TaWRu (Amm2)

This crystal was modelled from TaWMo (Amm2; itself made from Mo by substitution) by replacing Mo by Ru.

r2SCAN: meta-GGA DFT (VASP), gave the structure
MACE-MPA-0: machine-learned potential, relaxed for itself
LDA: plane-wave DFT (GPAW), at the r2SCAN geometry

Computing times, on virtual CPUs of a shared Intel Xeon server
Method | k-points | One run
r2SCAN (VASP) | 12×9×9 | not given
r2SCAN (GPAW) | 12×9×9 | 7.5 min on 8 CPUs
LDA (GPAW) | 12×9×9 | 2.9 min on 6 CPUs
MACE-MPA-0 | n/a | under 1 s on 1 CPU
One run is the wall time to compute the 6-atom cell from scratch, at fixed geometry with those k-points, plus any analysis of its bands, orbitals and charges, which differs between methods.

The density of states is a broadened average over interpolated bands, and can be 20% or more from the value at the Fermi level itself.

Orthorhombic, Amm2 (No. 38), with a = 3.158 Å, b = 4.428 Å, c = 13.645 Å
Ru 2b (1/2, 0, 0.8418), 2a (0, 0, 0.6607)
Ta 2b (1/2, 0, 0.4995), 2b (1/2, 0, 0.1705)
W 2a (0, 0, 0.9979), 2a (0, 0, 0.3296)

At 0 K, MACE-MPA-0 finds no imaginary vibration in a supercell of 24 atoms.

Formation energy (eV/atom): r2SCAN gives −0.077, MACE-MPA-0 gives −0.051
Volume per atom (Å³): r2SCAN gives 15.90, MACE-MPA-0 gives 15.98
Bulk modulus (GPa): MACE-MPA-0 gives 266
Density of states at E_F (states/eV per atom): r2SCAN gives 0.77, LDA gives 0.84

It has no band gap in r2SCAN, and the states at the Fermi level are mainly Ru d and W d.